Relaxed structures: Cu3CdZn2O6

In Cu3CdZn2O6, every O atom was replaced by S or Te. Each began in the structure of Cu3CdZn2O6, and the atoms and the lattice relaxed within its symmetry.

Cu3CdZn2O6 (P3m1), spin-polarized, relaxed in r2SCAN:
{"group": "P3m1", "cell": {"a": 3.236, "c": 16.143}, "sites": [["Cd", "1b", "1/3", "2/3", 0.3385], ["Cu", "1b", "1/3", "2/3", 0.6761], ["Cu", "1b", "1/3", "2/3", 0.9925], ["Cu", "1c", "2/3", "1/3", 0.834], ["O", "1b", "1/3", "2/3", 0.1139], ["O", "1b", "1/3", "2/3", 0.4746], ["O", "1b", "1/3", "2/3", 0.798], ["O", "1c", "2/3", "1/3", 0.2737], ["O", "1c", "2/3", "1/3", 0.6367], ["O", "1c", "2/3", "1/3", 0.9533], ["Zn", "1c", "2/3", "1/3", 0.1538], ["Zn", "1c", "2/3", "1/3", 0.5155]]}

Cu3CdZn2O6 (P3m1), spin-polarized, relaxed in r2SCAN+D4:
{"group": "P3m1", "cell": {"a": 3.224, "c": 16.11}, "sites": [["Cd", "1b", "1/3", "2/3", 0.3387], ["Cu", "1b", "1/3", "2/3", 0.6762], ["Cu", "1b", "1/3", "2/3", 0.9925], ["Cu", "1c", "2/3", "1/3", 0.834], ["O", "1b", "1/3", "2/3", 0.1138], ["O", "1b", "1/3", "2/3", 0.4745], ["O", "1b", "1/3", "2/3", 0.798], ["O", "1c", "2/3", "1/3", 0.2736], ["O", "1c", "2/3", "1/3", 0.6366], ["O", "1c", "2/3", "1/3", 0.9533], ["Zn", "1c", "2/3", "1/3", 0.1538], ["Zn", "1c", "2/3", "1/3", 0.5155]]}

Cu3CdZn2S6 (P3m1), relaxed in PBEsol:
{"group": "P3m1", "cell": {"a": 3.717, "c": 18.825}, "sites": [["Cd", "1b", "1/3", "2/3", 0.3407], ["Cu", "1b", "1/3", "2/3", 0.6757], ["Cu", "1b", "1/3", "2/3", 0.9913], ["Cu", "1c", "2/3", "1/3", 0.8335], ["S", "1b", "1/3", "2/3", 0.1109], ["S", "1b", "1/3", "2/3", 0.4721], ["S", "1b", "1/3", "2/3", 0.7957], ["S", "1c", "2/3", "1/3", 0.2771], ["S", "1c", "2/3", "1/3", 0.6395], ["S", "1c", "2/3", "1/3", 0.9519], ["Zn", "1c", "2/3", "1/3", 0.1548], ["Zn", "1c", "2/3", "1/3", 0.5176]]}

Cu3CdZn2Te6 (P3m1), relaxed in PBEsol:
{"group": "P3m1", "cell": {"a": 4.18, "c": 21.291}, "sites": [["Cd", "1b", "1/3", "2/3", 0.3412], ["Cu", "1b", "1/3", "2/3", 0.6755], ["Cu", "1b", "1/3", "2/3", 0.9919], ["Cu", "1c", "2/3", "1/3", 0.8329], ["Te", "1b", "1/3", "2/3", 0.1108], ["Te", "1b", "1/3", "2/3", 0.4707], ["Te", "1b", "1/3", "2/3", 0.795], ["Te", "1c", "2/3", "1/3", 0.2793], ["Te", "1c", "2/3", "1/3", 0.6389], ["Te", "1c", "2/3", "1/3", 0.9512], ["Zn", "1c", "2/3", "1/3", 0.1561], ["Zn", "1c", "2/3", "1/3", 0.517]]}

Cu3CdZn2Te6 (P3m1), relaxed in r2SCAN+D4:
{"group": "P3m1", "cell": {"a": 4.204, "c": 21.391}, "sites": [["Cd", "1b", "1/3", "2/3", 0.3409], ["Cu", "1b", "1/3", "2/3", 0.6753], ["Cu", "1b", "1/3", "2/3", 0.9923], ["Cu", "1c", "2/3", "1/3", 0.8332], ["Te", "1b", "1/3", "2/3", 0.1115], ["Te", "1b", "1/3", "2/3", 0.4706], ["Te", "1b", "1/3", "2/3", 0.795], ["Te", "1c", "2/3", "1/3", 0.2793], ["Te", "1c", "2/3", "1/3", 0.6383], ["Te", "1c", "2/3", "1/3", 0.9516], ["Zn", "1c", "2/3", "1/3", 0.1562], ["Zn", "1c", "2/3", "1/3", 0.5165]]}
